Relaxed structures: Ti4GeSi7

The amount of Al in Ti4GeSi7 was varied, by putting it in place of one Si atom (site 4 of 5) in cells of 36 and 12 atoms. In each cell the atoms and the lattice relaxed.

Al substituting for Si (site 4 of 5) in Ti4GeSi7 (C2), 4.76% Al, relaxed in PBEsol (Quantum ESPRESSO):
36
Lattice="0 8.2399 0 -7.1992 -4.12 0.0022 2.3971 -4.12 8.5537" pbc="T T T"
Si -2.4 -1.329 0.001
Ti 0.003 0.014 0.014
Ge -7.193 1.366 0.014
Ge -2.4 1.364 0.001
Si -0.002 2.782 0.003
Ti -2.4 4.136 0.001
Ti -3.573 -2.069 2.099
Si -6.008 -0.704 2.126
Si -1.197 -0.718 2.145
Si -3.592 3.4 2.138
Si -6.007 -3.401 2.189
Si -3.643 0.655 2.182
Ti -5.989 2.073 2.158
Ti -1.195 2.051 2.155
Si -1.235 4.815 2.166
Ti -4.801 -4.184 4.279
Si -2.434 -2.738 4.264
Al -4.801 -1.37 4.279
Si -0.007 -1.351 4.28
Ti -2.368 0.02 4.281
Si -4.801 1.358 4.279
Si 0.031 1.382 4.291
Si -2.395 2.769 4.276
Ti -0.034 4.14 4.274
Ti -3.612 -6.167 6.399
Si -3.595 -3.401 6.369
Ti -1.207 -2.069 6.4
Si -3.594 -0.704 6.431
Si 1.19 -0.72 6.417
Si -1.168 0.695 6.389
Si -1.205 3.402 6.41
Si 1.241 4.775 6.373
Ti 1.17 2.051 6.456
Ti -2.405 -4.106 8.541
Ge -2.409 1.366 8.544
Si -2.401 -1.338 8.553

Al substituting for Si (site 4 of 5) in Ti4GeSi7 (C2), 14.3% Al, relaxed in PBEsol (Quantum ESPRESSO):
12
Lattice="2.4083 -4.1289 -0.0022 2.4083 4.1289 -0.0022 -0.0077 0 8.6196" pbc="T T T"
Ti 2.408 -4.098 -0.002
Si 2.408 -1.329 -0.002
Ge 2.408 1.379 -0.002
Ti 1.233 -2.076 2.12
Si 3.612 -0.715 2.133
Si 1.174 0.677 2.213
Si 2.404 -2.724 4.308
Ti 2.404 -0.019 4.308
Al 2.404 2.762 4.308
Si 3.634 0.677 6.402
Ti 3.576 -2.076 6.495
Si 1.196 -0.715 6.482
